Sm2FeB4 (Ibam)

The starting structure is that of Tb2FeC4 (Ibam), with Tb replaced by Sm, and C replaced by B.

Method
VASP relaxed the atoms and the lattice in PBE, with PBE PAW potentials (B, Fe_pv, Sm_3), a 520 eV cutoff, Gaussian smearing of 0.1 eV and 6×6×6 k-points along the computed cell's own vectors. The spins are collinear and spin–orbit coupling is left out, so no moment has an orbital part. An atom's moment is the part within a sphere round it, so the atoms' moments needn't add up to the cell's. In a test, such moments on V to Ni lay typically 0.2 to 0.4 μB from measured ordered moments. In a test, a search of spin orders like the one below ended with antiparallel spins for three in four known antiferromagnets, and with parallel ones for seven in eight ferromagnets.

Computing times, on virtual CPUs of a shared Intel Xeon server
Method | k-points | Work | Runs | Total CPU time
PBE (VASP) | 6×6×6 | 1 cell of 14 atoms, relaxed | 6 | 5.9 h
A total includes any relaxation, mostly from another method's geometry, and further runs for band edges, spin states, other properties or references, whose cells and meshes can differ.

A machine-learned potential finds that the relaxed structure, once disturbed, distorts and gains about 345 meV per atom or more. The 4f electrons of Sm are frozen in the core, as in Sm³⁺, so no computed moment includes theirs. By Hund's rules the free ion has 0.71 μB, from spin and orbit together, and a crystal's field can lower that. The PBE formation energy is against the pure elements, each relaxed by the same method, and has no fitted corrections. In a test on known compounds, such values lay typically 0.05 eV per atom from measured enthalpies, and over 0.18 in one case of ten.

Structure
The crystal is orthorhombic (Ibam). Its 14-atom cell in fractional coordinates:
a, b, c = 7.188, 7.188, 7.188 Å; α, β, γ = 113.3°, 82.4°, 137.45°
B 0.6302 0.1572 0.7874
B 0.3698 0.8428 0.2126
B 0.1302 0.3428 0.473
B 0.8698 0.6572 0.527
B 0.5883 0.3489 0.9372
B 0.4117 0.6511 0.0628
B 0.0883 0.1511 0.2394
B 0.9117 0.8489 0.7606
Fe 0.75 0.75 0
Fe 0.25 0.25 0
Sm 0.8627 0.3194 0.1821
Sm 0.1373 0.6806 0.8179
Sm 0.3627 0.1806 0.5433
Sm 0.6373 0.8194 0.4567

Spin moments in μB, without the 4f electrons of Sm, in the same order of atoms:
PBE: 0.09 0.09 0.09 0.09 −0.07 −0.07 −0.07 −0.07 1.40 1.40 0.04 0.04 0.04 0.04

Results
Net spin moment of the 14-atom cell, without the 4f electrons of Sm: PBE gives 3.39 μB
Formation energy: PBE gives 0.064 eV/atom
Volume: PBE gives 15.92 Å³ per atom

In PBE the state given has parallel spins, and no gap or one of under 0.1 eV. Its spins started with sizes of 3 μB on Fe. The crystal was first relaxed from a start with parallel spins, and two other patterns of signs were then tried at that geometry. The first state is the one given. The nearest other had antiparallel spins that cancel, and lay 14 meV per atom of Fe above it. An order that wasn't tried may lie lower. The relaxation kept the symmetry of the atoms and their starting spins. Any distortions of under 0.02 Å were then averaged out.

As the formation energy is positive, the crystal is unstable against its elements in this method.